Computed properties of TaNbMo2O11 (R3m)

The starting structure is that of Ta2Mo2O11 (R-3m), with 1/2 of the Ta replaced by Nb in one ordered arrangement.

PBE+D3(BJ): plane-wave DFT (VASP), gave the structure
HSE06@PBE: hybrid DFT (GPAW), at the PBE+D3(BJ) geometry

Computing times, on virtual CPUs of a shared server
Method | k-points | One run
PBE+D3(BJ) (VASP) | 5×5×5 | not given
HSE06@PBE (GPAW) | 3×3×3 | 11 min on 6 CPUs
One run is the wall time to compute the 15-atom cell from scratch, at fixed geometry with those k-points, plus any analysis of its bands, orbitals and charges, which differs between methods.

Method | Band gap (eV) | Formation energy (eV/atom) | Volume per atom (Å³) | Harmonic-mean electron mass (m_e)
PBE+D3(BJ) | 2.41 | −2.355 | 15.64 | 0.688
HSE06@PBE | 4.18 | n/a | n/a | n/a

In PBE+D3(BJ) the gap is nearly direct; the valence edge is mainly O p; the conduction edge is mainly Nb d, Mo d and Ta d.

The crystal is trigonal (R3m). Its primitive cell in fractional coordinates:
a, b, c = 5.674, 5.674, 9.032 Å; α, β, γ = 108.31°, 108.31°, 60°
O 0.7472 0.2625 0.2721
O 0.2625 0.7472 0.2721
O 0.2625 0.2625 0.2721
O 0.7376 0.2526 0.7279
O 0.2526 0.7376 0.7279
O 0.7376 0.7376 0.7279
O 0.8173 0.8173 0.4518
O 0.1826 0.1826 0.5478
O 0.5003 0.5003 0.9998
O 0.9992 0.5003 0.9998
O 0.5003 0.9992 0.9998
Nb 0.6274 0.6274 0.8822
Mo 0.8852 0.8852 0.6556
Mo 0.1149 0.1149 0.3446
Ta 0.373 0.373 0.1189

Ta has 6 O at 1.92 to 2.05 Å; Nb has 6 O at 1.91 to 2.05 Å; Mo has 4 O at 1.71 to 1.79 Å.